Relaxed structures: Hg3Zn2SeTe4

Films of Hg3Zn2SeTe4 with (010) faces were cut to different thicknesses. Each has the bulk's composition, and bare surfaces. Indices refer to the conventional cell of the ordered crystal (Cm). The in-plane lattice was held at the bulk's, and all atoms relaxed.

The (010) surface of Hg3Zn2SeTe4 (Cm), 4.5 Å film, relaxed in PBE (VASP):
20
Lattice="22.573 -0.0001 0 -0.0081 6.3979 0 0 0 15.2472" pbc="T T F"
Te 8.995 4.732 6.147
Te 13.734 4.476 6.158
Te 18.056 4.451 6.338
Te 22.45 4.514 6.276
Se 4.464 4.691 6.456
Hg 11.296 3.435 7.149
Hg 6.717 3.483 7.245
Zn 15.842 3.334 7.266
Hg 2.259 3.436 7.339
Zn 20.287 3.434 7.331
Zn 9.004 0.235 7.916
Hg 13.55 0.237 7.908
Zn 4.56 0.135 7.981
Hg 18.007 0.284 8.002
Hg 0.014 0.236 8.098
Se 15.755 1.492 8.791
Te 6.774 1.253 8.909
Te 11.167 1.316 8.972
Te 2.452 1.277 9.089
Te 20.286 1.533 9.1

The (010) surface of Hg3Zn2SeTe4 (Cm), 6.7 Å film, relaxed in PBE (VASP):
30
Lattice="22.573 -0.0001 0 -0.0081 6.3979 0 0 0 17.4943" pbc="T T F"
Te 13.809 4.686 6.243
Te 22.405 4.749 6.204
Te 18.007 4.671 6.287
Te 9.008 4.948 6.362
Se 4.463 4.877 6.549
Hg 11.349 3.503 6.917
Hg 2.222 3.493 6.953
Hg 6.695 3.502 7.004
Zn 20.242 3.499 6.986
Zn 15.895 3.335 7.102
Te 2.367 1.295 8.747
Te 6.721 1.255 8.747
Te 11.25 1.321 8.747
Se 15.816 1.544 8.747
Te 20.286 1.558 8.747
Zn 4.509 6.004 8.747
Hg 13.635 6.048 8.747
Hg 17.997 6.146 8.747
Hg 22.529 6.081 8.747
Zn 9.004 6.18 8.747
Zn 15.895 3.335 10.392
Hg 2.222 3.493 10.542
Hg 6.695 3.502 10.491
Zn 20.242 3.499 10.508
Hg 11.349 3.503 10.577
Se 4.463 4.877 10.945
Te 9.008 4.948 11.133
Te 18.007 4.671 11.207
Te 13.809 4.686 11.251
Te 22.405 4.749 11.29

The (010) surface of Hg3Zn2SeTe4 (Cm), 9.0 Å film, relaxed in PBE (VASP):
40
Lattice="22.573 -0.0001 0 -0.0081 6.3979 0 0 0 19.7415" pbc="T T F"
Te 13.837 4.623 6.184
Te 22.404 4.682 6.182
Te 8.988 4.948 6.203
Te 18.011 4.604 6.337
Se 4.461 4.915 6.538
Hg 11.328 3.573 6.926
Hg 6.694 3.561 7.043
Hg 2.246 3.543 7.066
Zn 20.26 3.521 7.159
Zn 15.88 3.362 7.28
Zn 8.99 6.312 8.474
Hg 13.575 6.266 8.469
Hg 22.557 6.284 8.513
Hg 18.003 6.306 8.6
Zn 4.536 6.122 8.663
Te 6.73 1.344 8.754
Te 2.408 1.381 8.85
Te 11.201 1.427 8.761
Se 15.793 1.574 8.914
Te 20.298 1.624 8.961
Se 4.503 4.773 10.828
Te 9.007 4.823 10.781
Te 13.691 4.58 10.892
Te 18.012 4.542 10.987
Te 22.483 4.626 10.981
Zn 15.827 2.923 11.078
Hg 6.721 3.107 11.141
Hg 11.274 3.086 11.228
Hg 2.293 3.067 11.273
Zn 20.281 3.113 11.268
Zn 4.598 0.163 12.462
Zn 8.978 0.322 12.582
Hg 13.537 0.344 12.676
Hg 17.985 0.362 12.698
Hg 0.046 0.374 12.816
Se 15.752 1.716 13.203
Te 6.729 1.406 13.404
Te 20.279 1.749 13.538
Te 2.554 1.424 13.557
Te 11.121 1.483 13.559
